Computed properties of Nb2WMo2As5 (P3m1)

Nb2WMo2As5 was derived from Nb2WMo2P5 (P3m1; itself made from MoP by substitution) by replacing P by As.

Method
VASP relaxed the cell in LDA, with PBE PAW potentials (As, Nb_sv, Mo_sv, W_sv), a 520 eV cutoff, Gaussian smearing of 0.1 eV. A copy was also relaxed with the machine-learned potential PET-MAD-S 1.6.

Computing times, on virtual CPUs of a shared server
Method | k-points | One run
LDA (VASP) | 12×12×2 | not given
r2SCAN (GPAW) | 12×12×2 | 2.8 min on 8 CPUs
PET-MAD-S 1.6 | n/a | under 1 s on 1 CPU
One run is the wall time to compute the 10-atom cell from scratch, at fixed geometry with those k-points, plus any analysis of its bands, orbitals and charges, which differs between methods.

The density of states is a broadened average over interpolated bands, and can be 20% or more from the value at the Fermi level itself.

Structure
The crystal is trigonal (P3m1). Its primitive cell in JSON:
{"lattice_angstrom": [[1.6629, 2.8803, 0.0], [-3.3259, 0.0, 0.0], [0.0, 0.0, 16.8461]], "species": ["As", "As", "As", "As", "As", "Nb", "Nb", "Mo", "Mo", "W"], "fractional": [[0.6667, 0.3333, 0.1021], [0.6667, 0.3333, 0.298], [0.6667, 0.3333, 0.5038], [0.6667, 0.3333, 0.6996], [0.6667, 0.3333, 0.8963], [0.0, 0.0, 0.9995], [0.0, 0.0, 0.4009], [0.0, 0.0, 0.2], [0.0, 0.0, 0.602], [0.0, 0.0, 0.7976]]}

Properties
Property | LDA | PET-MAD-S 1.6
Formation energy (eV/atom) | −0.415 | −0.397
Volume per atom (Å³) | 16.14 | 16.67
Bulk modulus (GPa) | n/a | 169
Density of states at E_F (states/eV per atom) | 0.55 | n/a

It has no band gap in LDA, and the states at the Fermi level are mainly Mo d and Nb d.

Stability
At 0 K, PET-MAD-S 1.6 finds no imaginary vibration in a supercell of 40 atoms.